Relaxed structures: Sc4Pd4SnPb

The Pb and Sn atoms of Sc4Pd4SnPb were arranged in different patterns on the sites that they share. All patterns used one cell of 20 atoms with 4 of these sites, and the atoms and the lattice relaxed.

Sc4Pd4SnPb (P4/mbm), relaxed in PBEsol (VASP):
{"group": "P4/mbm", "cell": {"a": 7.554, "c": 6.576}, "sites": [["Pb", "2a", 0, 0, 0], ["Pd", "4g", 0.1275, 0.6275, 0], ["Pd", "4h", 0.1289, 0.6289, 0.5], ["Sc", "8k", 0.1677, 0.3323, 0.2514], ["Sn", "2b", 0, 0, 0.5]]}

Sc4Pd4SnPb (P4/mnc), relaxed in PBEsol (VASP):
{"group": "P4/mnc", "cell": {"a": 7.553, "c": 6.578}, "sites": [["Pb", "2b", 0, 0, 0.5], ["Pd", "8h", 0.1246, 0.6318, 0], ["Sc", "8g", 0.1677, 0.3323, 0.25], ["Sn", "2a", 0, 0, 0]]}
